Relaxed structures: Y2ZrScP2

Biaxial strain was applied to Y2ZrScP2 in the (001) plane. Positive strain is tensile. Indices refer to the conventional cell of the ordered crystal (Immm). On the tetragonal axes of the simpler crystal in which Zr and Sc aren't told apart, (001) is of the type {001}. The atoms and the rest of the lattice relaxed, so that the only stress is the imposed one.

Y2ZrScP2 (Immm), relaxed in LDA (VASP):
{"group": "Immm", "cell": {"a": 3.927, "b": 3.945, "c": 15.167}, "sites": [["P", "4i", 0, 0, 0.3699], ["Sc", "2b", 0, 0.5, 0.5], ["Y", "4i", 0, 0, 0.1782], ["Zr", "2d", 0, 0.5, 0]]}

Y2ZrScP2 (Immm), relaxed in r2SCAN+D3(BJ) (our DFT code):
{"group": "Immm", "cell": {"a": 3.993, "b": 4.012, "c": 15.324}, "sites": [["P", "4i", 0, 0, 0.3702], ["Sc", "2b", 0, 0.5, 0.5], ["Y", "4i", 0, 0, 0.1781], ["Zr", "2d", 0, 0.5, 0]]}

Y2ZrScP2 (Immm), relaxed in OFR2 (VASP):
{"group": "Immm", "cell": {"a": 3.991, "b": 4.012, "c": 15.322}, "sites": [["P", "4i", 0, 0, 0.3702], ["Sc", "2b", 0, 0.5, 0.5], ["Y", "4i", 0, 0, 0.1782], ["Zr", "2d", 0, 0.5, 0]]}

Y2ZrScP2 (Immm), relaxed in WC (SIESTA):
{"group": "Immm", "cell": {"a": 3.964, "b": 4.005, "c": 15.306}, "sites": [["P", "4i", 0, 0, 0.3699], ["Sc", "2b", 0, 0.5, 0.5], ["Y", "4i", 0, 0, 0.1782], ["Zr", "2d", 0, 0.5, 0]]}

Y2ZrScP2 (Immm), -1.6% biaxial strain in the (001) plane, relaxed in r2SCAN (our DFT code):
{"group": "Immm", "cell": {"a": 3.955, "b": 3.979, "c": 15.546}, "sites": [["P", "4i", 0, 0, 0.3704], ["Sc", "2b", 0, 0.5, 0.5], ["Y", "4i", 0, 0, 0.1783], ["Zr", "2d", 0, 0.5, 0]]}

Y2ZrScP2 (Immm), -1.6% biaxial strain in the (001) plane, relaxed in PBEsol (our DFT code):
{"group": "Immm", "cell": {"a": 3.897, "b": 3.922, "c": 15.394}, "sites": [["P", "4i", 0, 0, 0.3703], ["Sc", "2b", 0, 0.5, 0.5], ["Y", "4i", 0, 0, 0.1786], ["Zr", "2d", 0, 0.5, 0]]}

Y2ZrScP2 (Immm), -1.6% biaxial strain in the (001) plane, relaxed in r2SCAN+D3(BJ) (our DFT code):
{"group": "Immm", "cell": {"a": 3.93, "b": 3.948, "c": 15.466}, "sites": [["P", "4i", 0, 0, 0.37], ["Sc", "2b", 0, 0.5, 0.5], ["Y", "4i", 0, 0, 0.1786], ["Zr", "2d", 0, 0.5, 0]]}

Y2ZrScP2 (Immm), -1.6% biaxial strain in the (001) plane, relaxed in HSE06 (our DFT code):
{"group": "Immm", "cell": {"a": 3.951, "b": 3.991, "c": 15.468}, "sites": [["P", "4i", 0, 0, 0.3711], ["Sc", "2b", 0, 0.5, 0.5], ["Y", "4i", 0, 0, 0.1781], ["Zr", "2d", 0, 0.5, 0]]}

Y2ZrScP2 (Immm), -1.6% biaxial strain in the (001) plane, relaxed in WC (SIESTA):
{"group": "Immm", "cell": {"a": 3.901, "b": 3.941, "c": 15.453}, "sites": [["P", "4i", 0, 0, 0.3698], ["Sc", "2b", 0, 0.5, 0.5], ["Y", "4i", 0, 0, 0.1787], ["Zr", "2d", 0, 0.5, 0]]}

Y2ZrScP2 (Immm), -0.8% biaxial strain in the (001) plane, relaxed in r2SCAN (our DFT code):
{"group": "Immm", "cell": {"a": 3.987, "b": 4.011, "c": 15.473}, "sites": [["P", "4i", 0, 0, 0.3705], ["Sc", "2b", 0, 0.5, 0.5], ["Y", "4i", 0, 0, 0.1781], ["Zr", "2d", 0, 0.5, 0]]}

Y2ZrScP2 (Immm), -0.8% biaxial strain in the (001) plane, relaxed in PBEsol (our DFT code):
{"group": "Immm", "cell": {"a": 3.929, "b": 3.954, "c": 15.324}, "sites": [["P", "4i", 0, 0, 0.3704], ["Sc", "2b", 0, 0.5, 0.5], ["Y", "4i", 0, 0, 0.1784], ["Zr", "2d", 0, 0.5, 0]]}

Y2ZrScP2 (Immm), -0.8% biaxial strain in the (001) plane, relaxed in r2SCAN+D3(BJ) (our DFT code):
{"group": "Immm", "cell": {"a": 3.961, "b": 3.98, "c": 15.396}, "sites": [["P", "4i", 0, 0, 0.37], ["Sc", "2b", 0, 0.5, 0.5], ["Y", "4i", 0, 0, 0.1783], ["Zr", "2d", 0, 0.5, 0]]}

Y2ZrScP2 (Immm), -0.8% biaxial strain in the (001) plane, relaxed in HSE06 (our DFT code):
{"group": "Immm", "cell": {"a": 3.983, "b": 4.023, "c": 15.397}, "sites": [["P", "4i", 0, 0, 0.3713], ["Sc", "2b", 0, 0.5, 0.5], ["Y", "4i", 0, 0, 0.178], ["Zr", "2d", 0, 0.5, 0]]}

Y2ZrScP2 (Immm), -0.8% biaxial strain in the (001) plane, relaxed in WC (SIESTA):
{"group": "Immm", "cell": {"a": 3.932, "b": 3.973, "c": 15.38}, "sites": [["P", "4i", 0, 0, 0.3698], ["Sc", "2b", 0, 0.5, 0.5], ["Y", "4i", 0, 0, 0.1784], ["Zr", "2d", 0, 0.5, 0]]}

Y2ZrScP2 (Immm), +0.8% biaxial strain in the (001) plane, relaxed in r2SCAN (our DFT code):
{"group": "Immm", "cell": {"a": 4.052, "b": 4.076, "c": 15.32}, "sites": [["P", "4i", 0, 0, 0.3709], ["Sc", "2b", 0, 0.5, 0.5], ["Y", "4i", 0, 0, 0.1777], ["Zr", "2d", 0, 0.5, 0]]}

Y2ZrScP2 (Immm), +0.8% biaxial strain in the (001) plane, relaxed in PBEsol (our DFT code):
{"group": "Immm", "cell": {"a": 3.992, "b": 4.018, "c": 15.181}, "sites": [["P", "4i", 0, 0, 0.3706], ["Sc", "2b", 0, 0.5, 0.5], ["Y", "4i", 0, 0, 0.1779], ["Zr", "2d", 0, 0.5, 0]]}

Y2ZrScP2 (Immm), +0.8% biaxial strain in the (001) plane, relaxed in r2SCAN+D3(BJ) (our DFT code):
{"group": "Immm", "cell": {"a": 4.025, "b": 4.044, "c": 15.249}, "sites": [["P", "4i", 0, 0, 0.3704], ["Sc", "2b", 0, 0.5, 0.5], ["Y", "4i", 0, 0, 0.1779], ["Zr", "2d", 0, 0.5, 0]]}

Y2ZrScP2 (Immm), +0.8% biaxial strain in the (001) plane, relaxed in HSE06 (our DFT code):
{"group": "Immm", "cell": {"a": 4.047, "b": 4.088, "c": 15.253}, "sites": [["P", "4i", 0, 0, 0.3717], ["Sc", "2b", 0, 0.5, 0.5], ["Y", "4i", 0, 0, 0.1777], ["Zr", "2d", 0, 0.5, 0]]}

Y2ZrScP2 (Immm), +0.8% biaxial strain in the (001) plane, relaxed in WC (SIESTA):
{"group": "Immm", "cell": {"a": 3.996, "b": 4.037, "c": 15.233}, "sites": [["P", "4i", 0, 0, 0.37], ["Sc", "2b", 0, 0.5, 0.5], ["Y", "4i", 0, 0, 0.1779], ["Zr", "2d", 0, 0.5, 0]]}

Y2ZrScP2 (Immm), +1.6% biaxial strain in the (001) plane, relaxed in r2SCAN (our DFT code):
{"group": "Immm", "cell": {"a": 4.084, "b": 4.108, "c": 15.24}, "sites": [["P", "4i", 0, 0, 0.3711], ["Sc", "2b", 0, 0.5, 0.5], ["Y", "4i", 0, 0, 0.1776], ["Zr", "2d", 0, 0.5, 0]]}

Y2ZrScP2 (Immm), +1.6% biaxial strain in the (001) plane, relaxed in PBEsol (our DFT code):
{"group": "Immm", "cell": {"a": 4.024, "b": 4.05, "c": 15.108}, "sites": [["P", "4i", 0, 0, 0.3708], ["Sc", "2b", 0, 0.5, 0.5], ["Y", "4i", 0, 0, 0.1776], ["Zr", "2d", 0, 0.5, 0]]}

Y2ZrScP2 (Immm), +1.6% biaxial strain in the (001) plane, relaxed in LDA (VASP):
{"group": "Immm", "cell": {"a": 3.99, "b": 4.008, "c": 15.022}, "sites": [["P", "4i", 0, 0, 0.3702], ["Sc", "2b", 0, 0.5, 0.5], ["Y", "4i", 0, 0, 0.1776], ["Zr", "2d", 0, 0.5, 0]]}

Y2ZrScP2 (Immm), +1.6% biaxial strain in the (001) plane, relaxed in r2SCAN+D3(BJ) (our DFT code):
{"group": "Immm", "cell": {"a": 4.057, "b": 4.076, "c": 15.172}, "sites": [["P", "4i", 0, 0, 0.3707], ["Sc", "2b", 0, 0.5, 0.5], ["Y", "4i", 0, 0, 0.1777], ["Zr", "2d", 0, 0.5, 0]]}

Y2ZrScP2 (Immm), +1.6% biaxial strain in the (001) plane, relaxed in OFR2 (VASP):
{"group": "Immm", "cell": {"a": 4.055, "b": 4.076, "c": 15.166}, "sites": [["P", "4i", 0, 0, 0.3706], ["Sc", "2b", 0, 0.5, 0.5], ["Y", "4i", 0, 0, 0.1778], ["Zr", "2d", 0, 0.5, 0]]}

Y2ZrScP2 (Immm), +1.6% biaxial strain in the (001) plane, relaxed in HSE06 (our DFT code):
{"group": "Immm", "cell": {"a": 4.079, "b": 4.12, "c": 15.168}, "sites": [["P", "4i", 0, 0, 0.3721], ["Sc", "2b", 0, 0.5, 0.5], ["Y", "4i", 0, 0, 0.1776], ["Zr", "2d", 0, 0.5, 0]]}

Y2ZrScP2 (Immm), +1.6% biaxial strain in the (001) plane, relaxed in WC (SIESTA):
{"group": "Immm", "cell": {"a": 4.027, "b": 4.069, "c": 15.156}, "sites": [["P", "4i", 0, 0, 0.3702], ["Sc", "2b", 0, 0.5, 0.5], ["Y", "4i", 0, 0, 0.1777], ["Zr", "2d", 0, 0.5, 0]]}

Y2ZrScP2 (Immm), +1.6% biaxial strain in the (001) plane, other dimensions held, relaxed in r2SCAN (our DFT code):
{"group": "Immm", "cell": {"a": 4.084, "b": 4.108, "c": 15.398}, "sites": [["P", "4i", 0, 0, 0.3713], ["Sc", "2b", 0, 0.5, 0.5], ["Y", "4i", 0, 0, 0.1775], ["Zr", "2d", 0, 0.5, 0]]}

Y2ZrScP2 (Immm), +1.6% biaxial strain in the (001) plane, other dimensions held, relaxed in PBEsol (our DFT code):
{"group": "Immm", "cell": {"a": 4.024, "b": 4.05, "c": 15.253}, "sites": [["P", "4i", 0, 0, 0.371], ["Sc", "2b", 0, 0.5, 0.5], ["Y", "4i", 0, 0, 0.1776], ["Zr", "2d", 0, 0.5, 0]]}

Y2ZrScP2 (Immm), +1.6% biaxial strain in the (001) plane, other dimensions held, relaxed in r2SCAN+D3(BJ) (our DFT code):
{"group": "Immm", "cell": {"a": 4.057, "b": 4.076, "c": 15.324}, "sites": [["P", "4i", 0, 0, 0.3708], ["Sc", "2b", 0, 0.5, 0.5], ["Y", "4i", 0, 0, 0.1777], ["Zr", "2d", 0, 0.5, 0]]}

Y2ZrScP2 (Immm), +1.6% biaxial strain in the (001) plane, other dimensions held, relaxed in HSE06 (our DFT code):
{"group": "Immm", "cell": {"a": 4.079, "b": 4.12, "c": 15.326}, "sites": [["P", "4i", 0, 0, 0.3722], ["Sc", "2b", 0, 0.5, 0.5], ["Y", "4i", 0, 0, 0.1774], ["Zr", "2d", 0, 0.5, 0]]}

Y2ZrScP2 (Immm), +1.6% biaxial strain in the (001) plane, other dimensions held, relaxed in WC (SIESTA):
{"group": "Immm", "cell": {"a": 4.027, "b": 4.069, "c": 15.306}, "sites": [["P", "4i", 0, 0, 0.3704], ["Sc", "2b", 0, 0.5, 0.5], ["Y", "4i", 0, 0, 0.1777], ["Zr", "2d", 0, 0.5, 0]]}
